Relaxed structures: Ga4AlAs5

Films of Ga4AlAs5 with (100) faces were cut to different thicknesses. Each has the bulk's composition, and bare surfaces. Indices refer to the conventional cell of the ordered crystal (Imm2). On the cubic axes of the simpler crystal in which Al and Ga aren't told apart, (100) is of the type {110}. The in-plane lattice was held at the bulk's, and all atoms relaxed.

The (100) surface of Ga4AlAs5 (Imm2), 4.0 Å film, relaxed in PBEsol (GPAW):
20
Lattice="5.6854 0 0 0 20.1152 0 0 0 15.013" pbc="T T F"
As 1.642 6.033 6.242
As 1.643 10.058 6.245
As 1.642 14.082 6.242
As 1.645 2.009 6.258
As 1.645 18.106 6.258
Ga 2.628 4.026 7.235
Ga 2.619 8.045 7.24
Ga 2.619 12.07 7.24
Ga 2.628 16.089 7.235
Al 2.609 0 7.262
Ga 5.462 2.013 7.773
Ga 5.471 6.031 7.778
Al 5.452 10.058 7.751
Ga 5.471 14.084 7.778
Ga 5.462 18.103 7.773
As 4.486 0 8.768
As 4.485 4.024 8.771
As 4.488 8.049 8.755
As 4.488 12.067 8.755
As 4.485 16.091 8.771

The (100) surface of Ga4AlAs5 (Imm2), 6.0 Å film, relaxed in PBEsol (GPAW):
30
Lattice="5.6854 0 0 0 20.1152 0 0 0 17.026" pbc="T T F"
As 1.386 2.01 6.261
As 1.391 6.031 6.257
As 1.396 10.058 6.277
As 1.391 14.084 6.257
As 1.386 18.105 6.261
Al 2.613 0 6.897
Ga 2.63 4.02 6.883
Ga 2.624 8.039 6.899
Ga 2.624 12.076 6.899
Ga 2.63 16.096 6.883
As 4.466 0 8.513
Ga 0.28 2.002 8.513
As 4.484 4.015 8.513
Ga 0.279 6.03 8.513
As 4.492 8.048 8.513
Al 0.28 10.058 8.513
As 4.492 12.068 8.513
Ga 0.279 14.085 8.513
As 4.484 16.101 8.513
Ga 0.28 18.114 8.513
Al 2.613 0 10.129
Ga 2.63 4.02 10.143
Ga 2.624 8.039 10.127
Ga 2.624 12.076 10.127
Ga 2.63 16.096 10.143
As 1.396 10.058 10.749
As 1.386 2.01 10.765
As 1.391 6.031 10.769
As 1.391 14.084 10.769
As 1.386 18.105 10.765

The (100) surface of Ga4AlAs5 (Imm2), 8.1 Å film, relaxed in PBEsol (GPAW):
40
Lattice="5.6854 0 0 0 20.1152 0 0 0 19.039" pbc="T T F"
As 1.394 6.03 6.237
As 1.405 10.058 6.236
As 1.394 14.086 6.237
As 1.387 2.008 6.251
As 1.387 18.108 6.251
Al 2.543 0 7.023
Ga 2.564 4.018 6.991
Ga 2.563 8.041 6.994
Ga 2.563 12.075 6.994
Ga 2.564 16.097 6.991
Ga 0.161 2.01 8.4
Ga 0.159 6.032 8.387
Al 0.174 10.058 8.369
Ga 0.159 14.084 8.387
Ga 0.161 18.105 8.4
As 4.401 0 8.589
As 4.411 4.021 8.578
As 4.42 8.054 8.566
As 4.42 12.062 8.566
As 4.411 16.094 8.578
As 1.559 10.058 10.45
As 1.578 2.004 10.473
As 1.568 6.037 10.461
As 1.568 14.078 10.461
As 1.578 18.111 10.473
Ga 3.003 8.048 10.639
Ga 3.003 12.068 10.639
Al 3.016 0 10.67
Ga 3.002 4.026 10.652
Ga 3.002 16.089 10.652
Ga 5.405 2.017 12.045
Ga 5.407 6.039 12.048
Al 5.386 10.058 12.016
Ga 5.407 14.076 12.048
Ga 5.405 18.098 12.045
As 4.247 0 12.803
As 4.236 4.028 12.802
As 4.23 8.05 12.788
As 4.23 12.065 12.788
As 4.236 16.087 12.802
